Relaxed structures from a DFT study of interstitial Ti in HfO2 (P42/nmc)

They can include metastable forms and reference structures, such as a clean host or a free molecule. Learned potentials proposed many of the starting structures, and made any amorphous part.

A periodic cell (Hf48O96Ti), relaxed in r2SCAN:
145
Lattice="0 -7.1528 10.4038 7.1528 -10.7293 0 7.1528 10.7293 0" pbc="T T T"
O 8.075 -6.221 0.242
O 4.444 -2.72 0.24
O 4.444 4.509 0.243
O 8.075 8.011 0.241
O 4.45 -6.261 0.29
O 8.069 -2.68 0.292
O 11.603 -2.68 0.293
O 0.78 0.895 0.279
O 4.587 0.896 0.279
O 8.034 0.894 0.296
O 11.637 0.894 0.296
O 8.068 4.468 0.291
Hf 7.954 -7.955 1.304
Hf 4.471 -4.488 1.299
Hf 8.048 -4.453 1.3
Hf 11.625 -4.453 1.3
Hf 0.802 -0.984 1.304
Hf 4.564 -0.985 1.302
Hf 8.072 -0.89 1.3
Hf 11.601 -0.891 1.3
Ti 2.683 0.894 1.298
Hf 8.07 2.68 1.3
Hf 11.602 2.68 1.299
Hf 4.565 2.774 1.306
Hf 8.048 6.243 1.298
O 9.836 -7.941 2.325
O 6.259 -4.472 2.3
O 9.836 -4.513 2.307
O 2.683 -4.426 2.304
O 2.683 -1.002 2.322
O 9.836 -0.909 2.325
O 9.836 2.695 2.321
O 6.26 6.257 2.3
O 6.207 -8.066 2.359
O 6.311 -0.873 2.356
O 13.361 -0.871 2.357
O 6.312 2.662 2.36
O 8.101 -9.833 2.835
O 4.418 0.893 2.835
O 8.007 -6.264 2.882
O 4.458 -6.228 2.884
O 0.854 -2.68 2.875
O 4.512 -2.678 2.873
O 8.059 -2.714 2.892
O 11.614 -2.713 2.893
O 8.066 0.894 2.898
O 11.606 0.894 2.898
O 4.512 4.468 2.883
O 8.061 4.5 2.885
Hf 6.27 -9.835 3.87
Hf 6.232 -6.26 3.919
Hf 9.836 -6.28 3.86
Hf 2.683 -6.244 3.916
Hf 2.684 -2.658 3.856
Hf 6.277 -2.676 3.921
Hf 9.836 -2.7 3.914
Hf 13.394 -2.677 3.922
Hf 6.249 0.893 3.871
Hf 9.836 0.895 3.92
Hf 6.287 4.469 3.92
Hf 2.683 0.903 4.029
O 6.262 -11.611 4.917
O 6.251 -8.055 4.928
O 2.683 -4.451 4.904
O 6.25 -4.47 4.92
O 9.836 -4.488 4.906
O 13.423 -4.47 4.92
O 6.258 -0.882 4.917
O 9.836 -0.906 4.921
O 6.268 2.673 4.927
O 9.836 2.689 4.922
O 9.836 -8.01 4.964
O 2.683 -0.92 4.958
O 4.46 -9.838 5.49
O 8.054 -9.828 5.481
O 4.47 -6.255 5.476
O 8.023 -6.256 5.493
O 11.648 -6.256 5.493
O 0.877 -2.677 5.476
O 4.489 -2.677 5.476
O 8.042 -2.687 5.491
O 11.63 -2.687 5.492
O 4.466 0.901 5.481
O 8.059 0.891 5.49
O 8.05 4.473 5.476
Hf 8.054 -11.63 6.506
Hf 4.483 -8.052 6.496
Hf 8.044 -8.032 6.516
Hf 11.627 -8.032 6.516
Hf 0.883 -4.459 6.491
Hf 4.482 -4.458 6.492
Hf 8.046 -4.478 6.507
Hf 11.624 -4.477 6.507
Hf 4.464 -0.901 6.505
Hf 8.056 -0.891 6.502
Hf 11.615 -0.891 6.502
Hf 8.035 2.676 6.497
O 6.256 -11.625 7.514
O 9.836 -11.618 7.526
O 6.26 -8.061 7.529
O 2.683 -8.036 7.524
O 9.835 -8.042 7.534
O 2.683 -4.476 7.517
O 9.835 -4.485 7.512
O 13.408 -4.45 7.522
O 6.263 -4.45 7.521
O 6.262 -0.895 7.514
O 9.836 -0.889 7.513
O 6.258 2.666 7.528
O 0.861 -6.255 8.046
O 4.504 -6.255 8.046
O 8.055 -13.415 8.076
O 4.463 -9.824 8.08
O 8.05 -9.843 8.086
O 8.035 -6.265 8.105
O 11.636 -6.265 8.105
O 4.463 -2.685 8.076
O 8.055 -2.677 8.09
O 11.615 -2.677 8.09
O 4.469 0.887 8.086
O 8.055 0.904 8.08
Hf 2.682 -6.257 8.972
Hf 6.259 -13.397 9.077
Hf 2.683 -9.813 9.137
Hf 6.255 -9.849 9.079
Hf 9.835 -9.839 9.106
Hf 6.234 -6.259 9.143
Hf 9.836 -6.264 9.092
Hf 13.437 -6.259 9.143
Hf 2.683 -2.698 9.137
Hf 6.259 -2.668 9.078
Hf 9.835 -2.679 9.109
Hf 6.264 0.881 9.079
O 6.244 -15.162 10.131
O 6.258 -11.623 10.108
O 9.835 -11.617 10.108
O 6.274 -8.084 10.132
O 13.399 -8.084 10.132
O 9.835 -8.038 10.128
O 9.836 -4.482 10.119
O 6.273 -4.432 10.131
O 6.26 -0.894 10.108
O 9.835 -0.899 10.103
O 2.683 -7.984 10.169
O 2.684 -4.53 10.168

A periodic cell (Hf48O96Ti, charge +1, atomic moments summing to 0.9 μB), relaxed in r2SCAN:
145
Lattice="0 -7.1528 10.4038 7.1528 -10.7293 0 7.1528 10.7293 0" pbc="T T T"
O 8.087 -6.223 0.242
O 4.432 -2.717 0.236
O 4.433 4.507 0.242
O 8.087 8.013 0.236
O 4.454 -6.264 0.284
O 8.065 -2.676 0.299
O 11.607 -2.676 0.299
O 0.775 0.897 0.341
O 4.591 0.897 0.341
O 8.023 0.895 0.289
O 11.649 0.894 0.289
O 8.064 4.465 0.284
Hf 7.944 -7.941 1.305
Hf 4.474 -4.492 1.296
Hf 8.047 -4.449 1.302
Hf 11.626 -4.449 1.3
Hf 0.792 -0.998 1.3
Hf 4.573 -0.997 1.3
Hf 8.07 -0.889 1.304
Hf 11.601 -0.89 1.305
Ti 2.683 0.896 1.299
Hf 8.068 2.681 1.301
Hf 11.603 2.681 1.3
Hf 4.574 2.79 1.304
Hf 8.044 6.238 1.294
O 9.837 -7.933 2.262
O 6.26 -4.473 2.306
O 9.836 -4.509 2.315
O 2.682 -4.428 2.298
O 2.682 -1.007 2.258
O 9.836 -0.9 2.332
O 9.835 2.687 2.316
O 6.259 6.257 2.306
O 6.216 -8.077 2.361
O 6.301 -0.86 2.36
O 13.37 -0.858 2.361
O 6.301 2.651 2.362
O 8.146 -9.831 2.886
O 8.01 -6.267 2.881
O 4.461 -6.241 2.877
O 0.855 -2.676 2.868
O 4.51 -2.674 2.867
O 8.055 -2.7 2.891
O 11.617 -2.699 2.891
O 4.372 0.892 2.886
O 8.059 0.894 2.892
O 11.612 0.894 2.892
O 4.51 4.465 2.882
O 8.057 4.487 2.877
Hf 2.683 -2.689 3.85
Hf 6.272 -9.837 3.874
Hf 2.682 -6.26 3.908
Hf 6.234 -6.26 3.922
Hf 9.836 -6.247 3.858
Hf 6.272 -2.673 3.925
Hf 9.836 -2.683 3.909
Hf 13.399 -2.674 3.926
Hf 6.247 0.891 3.874
Hf 9.835 0.893 3.906
Hf 6.285 4.469 3.923
Hf 2.683 0.903 4.129
O 6.29 -11.607 4.924
O 6.273 -8.06 4.935
O 2.682 -4.463 4.887
O 6.244 -4.468 4.922
O 9.836 -4.471 4.91
O 13.427 -4.469 4.922
O 2.682 -0.94 4.947
O 6.229 -0.878 4.925
O 9.836 -0.898 4.929
O 6.245 2.668 4.934
O 9.835 2.677 4.909
O 9.836 -7.988 4.953
O 4.484 -9.842 5.474
O 8.099 -9.829 5.519
O 4.48 -6.265 5.472
O 8.024 -6.242 5.493
O 11.646 -6.242 5.492
O 0.878 -2.687 5.472
O 4.488 -2.687 5.472
O 8.034 -2.676 5.486
O 11.638 -2.676 5.486
O 4.42 0.9 5.518
O 8.035 0.887 5.473
O 8.039 4.464 5.472
Hf 8.049 -11.648 6.518
Hf 4.501 -8.063 6.486
Hf 8.045 -8.014 6.526
Hf 11.626 -8.015 6.526
Hf 0.864 -4.464 6.481
Hf 4.502 -4.463 6.482
Hf 8.051 -4.464 6.506
Hf 11.619 -4.464 6.506
Hf 4.468 -0.919 6.517
Hf 8.057 -0.887 6.504
Hf 11.614 -0.887 6.503
Hf 8.017 2.665 6.486
O 6.252 -11.627 7.523
O 9.835 -11.641 7.532
O 6.268 -8.062 7.536
O 2.683 -7.997 7.487
O 9.835 -8.041 7.54
O 2.683 -4.512 7.481
O 9.835 -4.486 7.519
O 6.275 -4.446 7.525
O 13.396 -4.447 7.525
O 6.266 -0.898 7.523
O 9.836 -0.868 7.517
O 6.25 2.666 7.535
O 8.054 -13.427 8.072
O 8.05 -9.851 8.102
O 4.461 -9.806 8.07
O 0.842 -6.252 8.057
O 4.523 -6.251 8.056
O 8.037 -6.27 8.103
O 11.634 -6.27 8.103
O 4.464 -2.697 8.072
O 8.061 -2.67 8.085
O 11.61 -2.671 8.085
O 4.468 0.878 8.102
O 8.058 0.922 8.069
Hf 2.683 -6.255 8.873
Hf 6.253 -13.396 9.075
Hf 2.683 -9.818 9.127
Hf 6.256 -9.849 9.079
Hf 9.835 -9.836 9.113
Hf 9.835 -6.266 9.098
Hf 2.683 -2.69 9.131
Hf 6.265 -2.667 9.075
Hf 9.835 -2.683 9.113
Hf 6.262 0.881 9.078
Hf 6.258 -6.259 9.154
Hf 13.413 -6.259 9.153
O 6.252 -15.16 10.135
O 6.258 -11.624 10.115
O 9.835 -11.616 10.114
O 6.265 -8.085 10.139
O 13.408 -8.084 10.138
O 9.835 -8.034 10.14
O 2.682 -7.94 10.116
O 2.684 -4.571 10.116
O 9.836 -4.485 10.124
O 6.264 -4.431 10.134
O 6.261 -0.894 10.114
O 9.835 -0.899 10.099

A periodic cell (Hf48O96Ti, charge +3, atomic moments summing to 0.9 μB), relaxed in r2SCAN:
145
Lattice="0 -7.1528 10.4038 7.1528 -10.7293 0 7.1528 10.7293 0" pbc="T T T"
O 8.044 4.435 0.248
O 8.061 7.981 0.245
O 4.457 -6.268 0.264
O 8.092 -6.249 0.296
O 4.423 -2.685 0.282
O 8.062 -2.675 0.301
O 11.632 -2.65 0.286
O 8.018 0.901 0.253
O 11.655 0.883 0.253
O 4.449 4.525 0.265
O 7.952 -9.807 0.447
O 4.556 0.859 0.436
Ti 2.679 0.888 0.814
Hf 11.552 2.675 1.249
Hf 4.462 -4.511 1.295
Hf 8.066 -4.432 1.318
Hf 11.629 -4.407 1.297
Hf 0.703 -1.085 1.303
Hf 8.126 -0.879 1.261
Hf 11.578 -0.874 1.306
Hf 8.095 2.667 1.293
Hf 4.662 2.858 1.321
Hf 8.041 6.184 1.28
Hf 7.813 -7.905 1.42
Hf 4.713 -1.038 1.412
O 2.653 -0.654 2.081
O 2.712 2.422 2.081
O 9.858 -4.59 2.337
O 6.266 -4.48 2.328
O 2.666 -4.332 2.279
O 9.835 -0.947 2.349
O 9.839 2.736 2.306
O 6.257 6.244 2.323
O 6.091 -7.951 2.393
O 6.43 -0.978 2.398
O 13.324 -0.912 2.365
O 6.354 2.704 2.368
O 8.068 4.533 2.846
O 8.056 -6.388 2.917
O 4.419 -6.124 2.871
O 8.098 -2.814 2.912
O 11.609 -2.747 2.889
O 4.48 -2.558 2.896
O 0.887 -2.55 2.87
O 8.089 0.907 2.853
O 11.589 0.879 2.856
O 4.468 4.322 2.892
O 7.976 -9.702 2.992
O 4.544 0.768 2.98
Hf 6.213 -9.832 3.94
Hf 2.671 -6.284 3.899
Hf 6.189 -6.241 3.915
Hf 2.675 -2.752 3.917
Hf 6.316 -2.675 3.938
Hf 9.851 -2.66 3.924
Hf 13.396 -2.665 3.934
Hf 2.683 0.897 3.935
Hf 6.309 0.871 3.933
Hf 9.838 0.882 3.924
Hf 6.296 4.465 3.913
Hf 9.844 -6.17 3.96
O 6.297 -11.607 4.942
O 9.872 -8.012 4.85
O 2.636 -4.495 4.866
O 6.254 -4.465 4.947
O 13.443 -4.472 4.923
O 2.658 -0.922 4.852
O 6.239 2.664 4.943
O 9.871 2.666 4.859
O 6.262 -8.035 4.963
O 9.851 -4.422 4.967
O 6.236 -0.895 4.96
O 9.848 -0.9 4.95
O 4.497 -6.256 5.445
O 8.015 4.434 5.436
O 4.498 -9.851 5.476
O 8.112 -9.821 5.539
O 8.09 -6.23 5.496
O 11.622 -6.222 5.479
O 0.886 -2.685 5.465
O 4.442 -2.694 5.468
O 8.017 -2.666 5.486
O 11.678 -2.665 5.483
O 4.404 0.89 5.53
O 8.044 0.877 5.461
Hf 0.825 -4.472 6.443
Hf 8.061 -11.62 6.492
Hf 4.544 -8.06 6.465
Hf 8.052 -8.031 6.497
Hf 11.597 -8.038 6.474
Hf 8.061 -4.453 6.516
Hf 4.549 -4.449 6.473
Hf 11.621 -4.447 6.52
Hf 4.453 -0.897 6.493
Hf 8.049 -0.897 6.532
Hf 11.626 -0.894 6.527
Hf 7.953 2.65 6.474
O 2.675 -7.983 7.358
O 2.68 -4.555 7.358
O 9.832 -11.66 7.517
O 6.269 -11.62 7.541
O 9.832 -8.01 7.515
O 9.839 -4.468 7.542
O 6.296 -4.418 7.543
O 13.388 -4.423 7.542
O 6.243 -0.901 7.539
O 9.841 -0.864 7.534
O 6.205 2.626 7.535
O 6.299 -8.083 7.556
O 0.77 -6.262 8.003
O 4.586 -6.277 8.009
O 8.065 -13.461 8.087
O 8.058 -9.856 8.113
O 4.46 -9.789 8.085
O 8.037 -6.241 8.088
O 11.634 -6.241 8.078
O 4.449 -2.74 8.074
O 11.619 -2.653 8.08
O 8.061 -2.642 8.073
O 4.445 0.859 8.102
O 8.053 0.921 8.059
Hf 2.677 -6.264 8.603
Hf 6.271 -13.394 9.078
Hf 9.828 -9.851 9.101
Hf 2.678 -9.833 9.114
Hf 6.26 -9.849 9.084
Hf 6.298 -6.273 9.13
Hf 9.839 -6.262 9.058
Hf 13.368 -6.248 9.129
Hf 2.68 -2.694 9.12
Hf 6.252 -2.67 9.063
Hf 9.841 -2.675 9.094
Hf 6.244 0.875 9.063
O 2.572 -7.918 9.944
O 2.763 -4.609 9.945
O 6.257 -11.622 10.13
O 9.834 -11.615 10.126
O 13.477 -8.06 10.138
O 9.826 -8.029 10.133
O 6.189 -4.463 10.144
O 9.847 -4.493 10.123
O 6.251 -0.899 10.118
O 9.841 -0.907 10.107
O 6.287 -15.18 10.169
O 6.239 -8.066 10.18

A periodic cell (Hf20O40Ti, charge +4), relaxed in r2SCAN:
61
Lattice="3.5764 7.1528 -5.2019 3.5764 7.1528 5.2019 7.1528 -3.5764 -5.2019" pbc="T T T"
O 9.782 2.691 -8.021
O 8.109 4.544 -7.458
Hf 9.915 4.454 -6.531
O 6.062 6.168 -5.581
O 6.19 2.753 -5.516
O 9.775 2.709 -5.422
O 9.714 6.215 -5.392
O 13.437 9.829 -5.44
O 8.015 0.862 -5.008
O 7.978 8.046 -4.986
O 11.633 7.958 -4.99
O 4.522 4.459 -4.658
O 7.842 4.496 -4.706
Hf 4.254 6.49 -3.963
Hf 8.044 -0.871 -3.947
Hf 4.331 2.431 -3.931
Hf 8.208 2.52 -3.926
Hf 11.58 9.702 -3.887
Hf 7.951 9.842 -3.883
Ti 6.186 4.534 -3.81
Hf 11.67 6.243 -3.846
Hf 8.257 6.434 -3.833
O 6.244 6.273 -3.117
O 6.258 2.827 -3.015
O 9.806 9.865 -2.9
O 6.333 -0.887 -2.796
O 2.688 2.723 -2.805
O 9.846 2.757 -2.825
O 9.926 6.265 -2.769
O 6.183 9.834 -2.816
O 4.495 0.914 -2.387
O 8.011 1.011 -2.388
O 4.486 7.968 -2.419
O 8.052 8.024 -2.379
O 11.638 8.085 -2.354
O 7.956 11.596 -2.288
O 4.622 4.559 -2.192
O 7.924 4.627 -2.208
Hf 9.818 11.619 -1.546
Hf 6.238 0.798 -1.266
Hf 2.672 0.857 -1.27
Hf 2.759 4.468 -1.328
Hf 9.813 4.502 -1.335
Hf 6.268 8.074 -1.304
Hf 9.859 8.073 -1.262
Hf 6.182 11.627 -1.313
Hf 6.267 4.438 -0.941
O 6.178 6.318 -0.281
O 6.259 2.564 -0.238
O 2.715 2.699 -0.242
O 9.78 6.252 -0.218
O 6.365 9.835 -0.227
O 0.866 0.993 0.154
O 8.029 7.947 0.198
O 4.461 8.116 0.195
O 8.001 4.41 0.378
O 4.481 4.489 0.365
Hf 8.139 6.199 1.337
Hf 4.502 6.354 1.297
O 6.283 6.224 2.273
O 4.496 8.036 2.81

A periodic cell (Hf48O96Ti, charge +3, atomic moments summing to 0.9 μB), relaxed in r2SCAN:
145
Lattice="0 -7.1528 10.4038 7.1528 -10.7293 0 7.1528 10.7293 0" pbc="T T T"
O 8.098 -6.191 0.244
O 4.42 -2.751 0.232
O 4.42 4.539 0.242
O 8.103 7.979 0.232
O 4.484 -6.302 0.263
O 8.028 -2.644 0.3
O 11.644 -2.644 0.3
O 7.989 0.892 0.269
O 11.682 0.891 0.269
O 8.036 4.427 0.261
O 0.862 0.893 0.471
O 4.505 0.894 0.472
Hf 7.892 -7.871 1.297
Hf 4.478 -4.543 1.286
Hf 8.044 -4.405 1.302
Hf 11.626 -4.404 1.301
Hf 0.737 -1.074 1.295
Hf 4.628 -1.075 1.295
Hf 8.083 -0.872 1.32
Hf 11.586 -0.874 1.32
Ti 2.683 0.884 1.306
Hf 8.078 2.662 1.308
Hf 11.59 2.661 1.309
Hf 4.625 2.859 1.295
Hf 8.04 6.187 1.284
O 9.835 -8.017 2.131
O 2.683 -0.946 2.131
O 6.259 -4.485 2.318
O 9.836 -4.515 2.334
O 2.682 -4.42 2.29
O 9.834 2.674 2.321
O 6.258 6.247 2.317
O 6.208 -8.078 2.363
O 6.309 -0.863 2.366
O 9.835 -0.901 2.356
O 13.361 -0.862 2.365
O 6.308 2.651 2.362
O 8.03 -6.319 2.88
O 4.457 -6.246 2.861
O 8.055 -2.703 2.888
O 11.614 -2.702 2.889
O 0.866 -2.633 2.861
O 4.497 -2.634 2.862
O 8.052 0.891 2.879
O 11.615 0.891 2.879
O 4.49 4.411 2.879
O 8.059 4.483 2.86
O 8.21 -9.843 2.962
O 4.307 0.886 2.962
Hf 6.282 -9.843 3.886
Hf 2.681 -6.283 3.903
Hf 6.236 -6.256 3.931
Hf 9.837 -6.19 3.888
Hf 2.681 -2.741 3.866
Hf 6.268 -2.671 3.941
Hf 9.835 -2.658 3.911
Hf 13.401 -2.672 3.941
Hf 6.233 0.886 3.887
Hf 9.833 0.889 3.91
Hf 6.283 4.472 3.932
Hf 2.682 0.896 4.251
O 6.322 -11.603 4.932
O 6.302 -8.065 4.937
O 2.68 -4.486 4.87
O 6.246 -4.468 4.925
O 13.427 -4.468 4.926
O 9.833 -4.442 4.93
O 6.192 -0.874 4.933
O 9.836 -0.891 4.949
O 6.215 2.664 4.936
O 9.833 2.666 4.895
O 9.838 -7.952 4.953
O 2.682 -0.982 4.956
O 4.511 -9.846 5.451
O 4.498 -6.28 5.459
O 8.025 -6.22 5.484
O 11.645 -6.22 5.485
O 0.873 -2.704 5.466
O 4.491 -2.707 5.465
O 8.015 -2.657 5.477
O 11.655 -2.659 5.477
O 8.007 0.883 5.451
O 8.019 4.449 5.459
O 8.126 -9.829 5.582
O 4.393 0.897 5.582
Hf 8.047 -11.672 6.533
Hf 4.518 -8.079 6.476
Hf 8.045 -7.991 6.525
Hf 11.624 -7.993 6.525
Hf 0.843 -4.477 6.474
Hf 4.526 -4.477 6.476
Hf 8.056 -4.441 6.5
Hf 11.618 -4.44 6.501
Hf 4.471 -0.945 6.531
Hf 8.061 -0.877 6.51
Hf 11.61 -0.877 6.508
Hf 8 2.65 6.476
O 2.682 -7.977 7.429
O 2.684 -4.537 7.419
O 6.247 -11.633 7.536
O 6.28 -8.066 7.542
O 9.836 -4.492 7.529
O 6.293 -4.433 7.532
O 13.381 -4.436 7.532
O 6.269 -0.902 7.535
O 9.836 -0.834 7.53
O 6.239 2.663 7.542
O 9.836 -11.672 7.555
O 9.834 -8.031 7.553
O 8.054 -13.437 8.069
O 8.055 -9.863 8.123
O 4.461 -9.795 8.059
O 8.039 -6.269 8.091
O 11.633 -6.272 8.089
O 0.812 -6.246 8.051
O 4.555 -6.247 8.051
O 4.464 -2.711 8.069
O 8.073 -2.663 8.069
O 11.599 -2.666 8.07
O 4.462 0.867 8.123
O 8.058 0.935 8.058
Hf 2.684 -6.253 8.765
Hf 6.246 -13.396 9.062
Hf 6.26 -9.855 9.071
Hf 2.683 -9.842 9.114
Hf 9.835 -9.819 9.111
Hf 6.293 -6.265 9.132
Hf 9.836 -6.271 9.081
Hf 13.38 -6.262 9.131
Hf 2.682 -2.664 9.123
Hf 6.272 -2.667 9.061
Hf 9.835 -2.708 9.105
Hf 6.257 0.875 9.07
O 2.685 -7.89 10.045
O 2.684 -4.619 10.042
O 6.33 -15.179 10.134
O 6.256 -11.627 10.121
O 9.835 -11.584 10.135
O 6.188 -8.07 10.141
O 13.484 -8.07 10.14
O 9.836 -4.505 10.138
O 6.189 -4.45 10.133
O 6.265 -0.898 10.121
O 9.838 -0.934 10.099
O 9.835 -8.02 10.165

A periodic cell (Hf20O40Ti, charge +4), relaxed in r2SCAN:
61
Lattice="3.5764 7.1528 -5.2019 3.5764 7.1528 5.2019 7.1528 -3.5764 -5.2019" pbc="T T T"
O 9.767 2.638 -7.917
O 8.024 4.492 -7.584
Hf 6.266 4.524 -6.502
Hf 9.772 4.497 -6.519
O 6.295 6.574 -5.854
O 6.303 2.644 -5.414
O 9.805 2.726 -5.41
O 9.861 6.247 -5.375
O 13.477 9.834 -5.342
O 8.168 0.836 -4.961
O 4.629 4.519 -4.984
O 7.939 4.534 -4.967
O 11.607 8.138 -5.002
O 8.171 8.051 -4.787
Ti 6.262 8.047 -4.609
Hf 11.642 6.339 -4.072
Hf 4.678 2.686 -3.962
Hf 8.049 2.686 -4.02
Hf 7.796 -0.819 -3.774
Hf 4.266 6.132 -3.808
Hf 8.309 6.185 -3.778
Hf 11.63 9.839 -3.829
Hf 8.262 9.958 -3.809
O 6.252 6.627 -3.27
O 6.276 9.47 -3.273
O 2.733 2.721 -3.156
O 6.096 -0.885 -2.766
O 9.687 2.631 -2.789
O 6.408 2.733 -2.792
O 10.006 6.243 -2.766
O 9.914 9.884 -2.719
O 4.635 1.049 -2.438
O 4.522 4.524 -2.378
O 11.657 8.023 -2.38
O 8.002 11.575 -2.38
O 8.05 0.69 -2.332
O 8.048 4.671 -2.338
O 8.153 8.002 -2.271
O 4.378 8.103 -2.26
Hf 2.686 0.895 -2.157
Hf 6.28 0.889 -1.263
Hf 2.681 4.423 -1.291
Hf 6.283 4.359 -1.287
Hf 9.816 4.478 -1.263
Hf 6.264 8.049 -1.329
Hf 9.905 8.023 -1.315
Hf 6.239 11.739 -1.287
O 2.655 2.368 -0.654
O 6.331 6.187 -0.52
O 6.205 9.911 -0.519
O 9.824 6.273 -0.173
O 6.203 2.685 -0.144
O 4.324 4.424 0.218
O 8.073 4.385 0.2
O 4.614 8.03 0.296
O 7.929 8.067 0.278
O 0.78 0.89 0.424
Hf 8.04 6.187 1.13
Hf 4.269 6.254 1.247
O 6.219 6.215 2.048
O 4.314 7.876 2.782

A periodic cell (Hf20O40Ti, charge +4), relaxed in HSE06:
61
Lattice="3.5764 7.1528 -5.2019 3.5764 7.1528 5.2019 7.1528 -3.5764 -5.2019" pbc="T T T"
O 10.004 2.665 -7.95
O 8.158 4.427 -7.492
Hf 9.905 4.447 -6.517
Hf 6.264 4.471 -6.53
O 6.33 2.606 -5.71
O 6.206 6.338 -5.708
O 9.826 2.692 -5.361
O 9.883 6.223 -5.399
O 13.434 9.827 -5.361
O 8.076 0.809 -5.018
O 8.201 8.102 -4.998
O 11.515 8.112 -4.981
O 4.61 4.453 -4.929
O 7.933 4.492 -4.946
Hf 8.037 2.614 -4.075
Hf 4.49 6.337 -4.075
Hf 4.275 2.677 -3.959
Hf 8.249 6.264 -3.965
Hf 11.626 6.264 -4.012
Hf 8.053 -0.891 -3.825
Hf 4.687 -0.776 -3.801
Hf 7.842 9.712 -3.8
Hf 11.885 9.765 -3.774
O 9.829 10.22 -3.273
O 6.22 2.633 -3.135
O 6.307 6.304 -3.138
O 2.541 2.64 -2.774
O 9.978 6.299 -2.776
O 6.336 -0.844 -2.698
O 9.675 2.694 -2.748
O 6.192 9.789 -2.695
O 8.207 4.617 -2.465
O 4.422 0.851 -2.392
O 8.028 0.916 -2.405
O 4.318 4.308 -2.447
O 4.5 8.023 -2.402
O 8.103 8.093 -2.39
O 11.618 8.238 -2.351
O 7.949 11.677 -2.28
Hf 6.263 4.471 -2.148
Hf 2.663 1.018 -1.278
Hf 6.27 0.955 -1.299
Hf 2.666 4.475 -1.27
Hf 9.853 4.468 -1.269
Hf 9.86 7.926 -1.279
Hf 6.257 7.992 -1.291
Hf 6.194 11.649 -1.315
O 6.292 3.013 -0.629
O 6.234 5.93 -0.631
O 6.224 9.875 -0.193
O 2.742 2.684 -0.118
O 9.785 6.259 -0.121
O 0.875 0.984 0.184
O 4.591 7.987 0.226
O 7.905 7.993 0.205
O 4.379 4.465 0.406
O 8.149 4.476 0.397
Ti 6.262 4.471 0.596
Hf 4.219 6.331 1.431
O 6.275 5.877 1.927
O 4.481 7.853 2.857

A periodic cell (Hf20O40Ti, charge +3, net moment 1 μB), relaxed in HSE06:
61
Lattice="3.5764 7.1528 -5.2019 3.5764 7.1528 5.2019 7.1528 -3.5764 -5.2019" pbc="T T T"
O 9.817 2.662 -7.954
O 7.981 4.392 -7.531
Hf 9.784 4.446 -6.501
Hf 6.23 4.476 -6.465
O 6.083 6.377 -5.66
O 6.282 2.637 -5.387
O 9.771 2.668 -5.388
O 13.477 9.806 -5.373
O 9.848 6.207 -5.334
O 4.452 4.364 -5.011
O 11.578 8.104 -4.958
O 8.102 0.817 -4.936
O 7.95 4.491 -4.932
O 8.093 7.96 -4.827
Ti 6.238 8.021 -4.389
Hf 8.027 2.652 -3.987
Hf 11.664 6.263 -4.043
Hf 4.61 2.618 -3.882
Hf 4.301 6.034 -3.9
Hf 8.178 9.999 -3.894
Hf 11.607 9.808 -3.767
Hf 7.747 -0.83 -3.731
Hf 8.303 6.139 -3.732
O 6.209 6.491 -3.136
O 6.267 9.552 -3.139
O 2.69 2.645 -3.024
O 9.697 2.618 -2.77
O 6.357 2.69 -2.769
O 9.819 9.801 -2.751
O 6.044 -0.926 -2.717
O 10.007 6.237 -2.719
O 4.547 0.97 -2.411
O 4.498 4.474 -2.399
O 7.982 11.562 -2.399
O 8.001 0.697 -2.305
O 8.053 4.615 -2.302
O 8.095 7.889 -2.283
O 11.652 8.068 -2.333
O 4.384 8.16 -2.283
Hf 2.661 0.866 -1.788
Hf 2.673 4.407 -1.264
Hf 6.262 4.364 -1.274
Hf 6.241 8.019 -1.306
Hf 9.851 8.015 -1.302
Hf 6.216 11.674 -1.275
Hf 6.231 0.847 -1.215
Hf 9.822 4.463 -1.214
O 2.815 2.507 -0.463
O 6.374 6.187 -0.424
O 6.095 9.852 -0.427
O 6.151 2.657 -0.17
O 9.781 6.255 -0.133
O 8.049 4.36 0.246
O 4.444 4.517 0.193
O 4.514 7.974 0.251
O 7.955 8.065 0.252
O 0.807 0.925 0.375
Hf 7.967 6.203 1.16
Hf 4.292 6.267 1.318
O 6.211 6.237 2.18
O 4.352 7.915 2.792

A periodic cell (Hf20O40Ti, charge +2, net moment 2 μB), relaxed in HSE06:
61
Lattice="3.5764 7.1528 -5.2019 3.5764 7.1528 5.2019 7.1528 -3.5764 -5.2019" pbc="T T T"
O 9.802 2.738 -8.036
O 8.014 4.489 -7.557
Hf 9.869 4.451 -6.581
Hf 6.281 4.502 -6.431
O 6.243 2.647 -5.46
O 9.857 2.716 -5.461
O 6.251 6.369 -5.461
O 13.448 9.757 -5.458
O 9.832 6.195 -5.412
O 8.105 0.926 -4.979
O 4.525 4.421 -5.018
O 7.995 4.435 -4.981
O 8.131 8.04 -4.854
O 11.524 8.073 -4.95
Hf 7.89 -0.754 -3.882
Hf 4.522 2.664 -3.908
Hf 8.05 2.681 -3.922
Hf 4.332 6.1 -3.931
Hf 8.21 6.116 -3.886
Hf 11.642 6.307 -3.907
Ti 6.261 8.045 -3.908
Hf 11.623 9.836 -3.895
Hf 8.19 9.995 -3.933
O 6.256 6.175 -2.959
O 6.267 9.914 -2.955
O 2.69 2.622 -2.885
O 9.811 2.579 -2.863
O 6.288 2.784 -2.863
O 6.211 -0.947 -2.795
O 9.885 6.311 -2.794
O 9.871 9.778 -2.833
O 4.54 0.935 -2.363
O 7.97 0.86 -2.355
O 4.409 4.477 -2.403
O 8.128 4.502 -2.356
O 7.936 8.033 -2.353
O 11.661 8.027 -2.353
O 4.584 8.057 -2.355
O 8.113 11.616 -2.402
Hf 2.685 0.892 -1.539
Hf 6.25 4.493 -1.417
Hf 9.804 8.065 -1.381
Hf 6.272 11.602 -1.419
Hf 6.238 0.882 -1.19
Hf 2.666 4.436 -1.226
Hf 9.859 4.48 -1.192
Hf 6.259 8.048 -1.07
O 2.7 2.568 -0.257
O 6.228 2.76 -0.257
O 6.303 6.192 -0.251
O 9.844 6.321 -0.209
O 6.22 9.903 -0.248
O 8.15 4.444 0.25
O 4.421 4.52 0.184
O 0.816 0.899 0.345
O 7.989 8.041 0.274
O 4.533 8.053 0.275
Hf 8.03 6.21 1.295
Hf 4.423 6.277 1.292
O 6.253 6.318 2.315
O 4.405 8.005 2.84
